Relaxed structures: Mg2Pb4S5Se

In Mg2Pb4S5Se, one Pb atom in 12 (site 2 of 4) was replaced by Sb or Au. All runs used one cell of 36 atoms, in which the atoms and the lattice relaxed.

Mg2Pb4S5Se (P3m1), relaxed in r2SCAN (VASP):
{"group": "P3m1", "cell": {"a": 4.041, "c": 20.35}, "sites": [["Mg", "1a", 0, 0, 0.9928], ["Mg", "1b", "1/3", "2/3", 0.6759], ["Pb", "1a", 0, 0, 0.5175], ["Pb", "1b", "1/3", "2/3", 0.1513], ["Pb", "1c", "2/3", "1/3", 0.3281], ["Pb", "1c", "2/3", "1/3", 0.8343], ["S", "1a", 0, 0, 0.2397], ["S", "1a", 0, 0, 0.7433], ["S", "1b", "1/3", "2/3", 0.9254], ["S", "1c", "2/3", "1/3", 0.0601], ["S", "1c", "2/3", "1/3", 0.6087], ["Se", "1b", "1/3", "2/3", 0.423]]}

Mg2Pb4S5Se (P3m1), relaxed in PBE (VASP):
{"group": "P3m1", "cell": {"a": 4.069, "c": 20.405}, "sites": [["Mg", "1a", 0, 0, 0.9927], ["Mg", "1c", "2/3", "1/3", 0.676], ["Pb", "1a", 0, 0, 0.5178], ["Pb", "1b", "1/3", "2/3", 0.3279], ["Pb", "1b", "1/3", "2/3", 0.8343], ["Pb", "1c", "2/3", "1/3", 0.1511], ["S", "1a", 0, 0, 0.2395], ["S", "1a", 0, 0, 0.7433], ["S", "1b", "1/3", "2/3", 0.0599], ["S", "1b", "1/3", "2/3", 0.609], ["S", "1c", "2/3", "1/3", 0.9255], ["Se", "1c", "2/3", "1/3", 0.423]]}

Sb substituting for Pb (site 2 of 4) in Mg2Pb4S5Se (P3m1), 1 in 12, relaxed in r2SCAN (VASP):
{"group": "P31m", "cell": {"a": 6.931, "c": 20.567}, "sites": [["Mg", "3c", 0, 0.3343, 0.9927], ["Mg", "3c", 0, 0.6657, 0.6768], ["Pb", "1a", 0, 0, 0.8346], ["Pb", "2b", "1/3", "2/3", 0.3275], ["Pb", "2b", "1/3", "2/3", 0.8347], ["Pb", "3c", 0, 0.3367, 0.5178], ["Pb", "3c", 0, 0.6638, 0.1514], ["S", "1a", 0, 0, 0.0615], ["S", "1a", 0, 0, 0.6069], ["S", "2b", "1/3", "2/3", 0.0586], ["S", "2b", "1/3", "2/3", 0.61], ["S", "3c", 0, 0.3191, 0.2418], ["S", "3c", 0, 0.3322, 0.7431], ["S", "3c", 0, 0.6677, 0.9254], ["Sb", "1a", 0, 0, 0.3293], ["Se", "3c", 0, 0.6793, 0.4198]]}

Sb substituting for Pb (site 2 of 4) in Mg2Pb4S5Se (P3m1), 1 in 12, relaxed in PBE (VASP):
{"group": "P31m", "cell": {"a": 6.984, "c": 20.601}, "sites": [["Mg", "3c", 0, 0.3343, 0.9926], ["Mg", "3c", 0, 0.6659, 0.6767], ["Pb", "1a", 0, 0, 0.8346], ["Pb", "2b", "1/3", "2/3", 0.3277], ["Pb", "2b", "1/3", "2/3", 0.8346], ["Pb", "3c", 0, 0.3369, 0.5179], ["Pb", "3c", 0, 0.6638, 0.1513], ["S", "1a", 0, 0, 0.0615], ["S", "1a", 0, 0, 0.6072], ["S", "2b", "1/3", "2/3", 0.0586], ["S", "2b", "1/3", "2/3", 0.6101], ["S", "3c", 0, 0.3184, 0.242], ["S", "3c", 0, 0.3323, 0.7431], ["S", "3c", 0, 0.6677, 0.9256], ["Sb", "1a", 0, 0, 0.3285], ["Se", "3c", 0, 0.6799, 0.4197]]}

Au substituting for Pb (site 2 of 4) in Mg2Pb4S5Se (P3m1), 1 in 12, relaxed in r2SCAN (VASP):
36
Lattice="-0.0224 6.8868 -0.0433 -5.9754 -3.4241 -0.0433 0.2189 -0.1264 20.6761" pbc="T T T"
S -4.185 -2.169 1.137
S -2.094 1.151 1.205
S -0.062 4.671 1.205
Pb -0.032 2.307 3.044
Pb -4.041 2.365 3.125
Pb -2.064 -1.137 3.168
S -4.09 0.122 4.721
S -0.146 0.027 4.764
S -2.189 3.553 5.342
Pb -1.957 1.043 6.747
Pb -5.876 1.182 6.704
Au -3.835 4.503 6.733
Se -5.568 -1.37 8.208
Se -3.763 2.172 8.891
Se -1.78 5.606 8.891
Pb -3.832 -0.11 10.601
Pb -5.814 3.382 10.557
Pb -1.85 3.356 10.791
S -1.847 1.008 12.596
S -5.789 1.104 12.553
S -3.696 4.423 12.597
Mg -3.81 2.178 13.931
Mg -1.809 5.644 13.931
Mg -5.815 -1.228 13.951
S -5.799 -3.504 15.332
S -3.836 -0.104 15.332
S -1.81 3.334 15.381
Pb -3.822 -2.379 17.236
Pb -1.835 1.061 17.238
Pb 0.145 4.492 17.238
S -1.836 -1.253 19.131
S -3.826 2.225 19.087
S 0.115 2.222 19.084
Mg 0.121 -0.093 20.546
Mg -3.853 -0.049 20.502
Mg -1.851 3.358 20.484

Au substituting for Pb (site 2 of 4) in Mg2Pb4S5Se (P3m1), 1 in 12, relaxed in PBE (VASP):
36
Lattice="-0.017 6.9521 -0.0343 -6.0291 -3.4613 -0.0343 0.1741 -0.1005 20.6445" pbc="T T T"
S -4.197 -2.208 1.164
S -2.094 1.171 1.212
S -0.059 4.695 1.212
Pb -0.01 2.317 3.066
Pb -4.069 2.361 3.138
Pb -2.061 -1.142 3.173
S -0.113 0.022 4.8
S -4.103 0.092 4.766
S -2.231 3.599 5.295
Pb -1.977 1.071 6.744
Pb -5.943 1.182 6.71
Au -3.872 4.547 6.742
Se -5.623 -1.385 8.246
Se -3.847 2.242 8.835
Se -1.863 5.678 8.835
Pb -3.897 -0.069 10.592
Pb -5.916 3.415 10.558
Pb -1.908 3.413 10.763
S -5.885 1.121 12.546
S -1.895 1.051 12.58
S -3.783 4.496 12.566
Mg -5.916 -1.215 13.941
Mg -3.886 2.225 13.917
Mg -1.868 5.72 13.917
S -5.892 -3.518 15.311
S -3.91 -0.085 15.311
S -1.871 3.392 15.358
Pb -3.898 -2.38 17.216
Pb -1.891 1.093 17.219
Pb 0.109 4.558 17.219
S -1.891 -1.244 19.113
S -3.896 2.265 19.079
S 0.087 2.261 19.065
Mg 0.09 -0.074 20.522
Mg -3.918 -0.035 20.487
Mg -1.892 3.404 20.467
